Relaxed structures: CdSnO2

Hydrostatic pressure was applied to CdSnO2. The atoms and the lattice relaxed at each pressure.

CdSnO2 (P4/nmm), unstable to distortion according to a learned potential, relaxed in r2SCAN (VASP):
{"group": "P4/nmm", "origin": 2, "cell": {"a": 4.116, "c": 9.404}, "sites": [["Cd", "2c", 0.25, 0.25, 0.4216], ["O", "2a", 0.25, 0.75, 0], ["O", "2b", 0.25, 0.75, 0.5], ["Sn", "2c", 0.25, 0.25, 0.1087]]}

CdSnO2 (P4/nmm), unstable to distortion according to a learned potential, relaxed in PBEsol (VASP):
{"group": "P4/nmm", "origin": 2, "cell": {"a": 4.11, "c": 9.274}, "sites": [["Cd", "2c", 0.25, 0.25, 0.4199], ["O", "2a", 0.25, 0.75, 0], ["O", "2b", 0.25, 0.75, 0.5], ["Sn", "2c", 0.25, 0.25, 0.1093]]}

CdSnO2 (P4/nmm), at 1.5 GPa, relaxed in r2SCAN (VASP):
{"group": "P4/nmm", "origin": 2, "cell": {"a": 4.09, "c": 9.268}, "sites": [["Cd", "2c", 0.25, 0.25, 0.419], ["O", "2a", 0.25, 0.75, 0], ["O", "2b", 0.25, 0.75, 0.5], ["Sn", "2c", 0.25, 0.25, 0.11]]}

CdSnO2 (P4/nmm), at 1.5 GPa, relaxed in PBEsol (VASP):
{"group": "P4/nmm", "origin": 2, "cell": {"a": 4.084, "c": 9.16}, "sites": [["Cd", "2c", 0.25, 0.25, 0.4177], ["O", "2a", 0.25, 0.75, 0], ["O", "2b", 0.25, 0.75, 0.5], ["Sn", "2c", 0.25, 0.25, 0.1104]]}

CdSnO2 (P4/nmm), at 3 GPa, relaxed in r2SCAN (VASP):
{"group": "P4/nmm", "origin": 2, "cell": {"a": 4.065, "c": 9.173}, "sites": [["Cd", "2c", 0.25, 0.25, 0.4168], ["O", "2a", 0.25, 0.75, 0], ["O", "2b", 0.25, 0.75, 0.5], ["Sn", "2c", 0.25, 0.25, 0.111]]}

CdSnO2 (P4/nmm), at 3 GPa, relaxed in PBEsol (VASP):
{"group": "P4/nmm", "origin": 2, "cell": {"a": 4.059, "c": 9.077}, "sites": [["Cd", "2c", 0.25, 0.25, 0.4159], ["O", "2a", 0.25, 0.75, 0], ["O", "2b", 0.25, 0.75, 0.5], ["Sn", "2c", 0.25, 0.25, 0.1113]]}

CdSnO2 (P4/nmm), at 4.5 GPa, relaxed in r2SCAN (VASP):
{"group": "P4/nmm", "origin": 2, "cell": {"a": 4.041, "c": 9.102}, "sites": [["Cd", "2c", 0.25, 0.25, 0.415], ["O", "2a", 0.25, 0.75, 0], ["O", "2b", 0.25, 0.75, 0.5], ["Sn", "2c", 0.25, 0.25, 0.1117]]}

CdSnO2 (P4/nmm), at 4.5 GPa, relaxed in PBEsol (VASP):
{"group": "P4/nmm", "origin": 2, "cell": {"a": 4.036, "c": 9.012}, "sites": [["Cd", "2c", 0.25, 0.25, 0.4143], ["O", "2a", 0.25, 0.75, 0], ["O", "2b", 0.25, 0.75, 0.5], ["Sn", "2c", 0.25, 0.25, 0.112]]}

CdSnO2 (P4/nmm), at 6 GPa, relaxed in r2SCAN (VASP):
{"group": "P4/nmm", "origin": 2, "cell": {"a": 4.018, "c": 9.047}, "sites": [["Cd", "2c", 0.25, 0.25, 0.4133], ["O", "2a", 0.25, 0.75, 0], ["O", "2b", 0.25, 0.75, 0.5], ["Sn", "2c", 0.25, 0.25, 0.1124]]}

CdSnO2 (P4/nmm), at 6 GPa, relaxed in PBEsol (VASP):
{"group": "P4/nmm", "origin": 2, "cell": {"a": 4.014, "c": 8.961}, "sites": [["Cd", "2c", 0.25, 0.25, 0.4128], ["O", "2a", 0.25, 0.75, 0], ["O", "2b", 0.25, 0.75, 0.5], ["Sn", "2c", 0.25, 0.25, 0.1126]]}
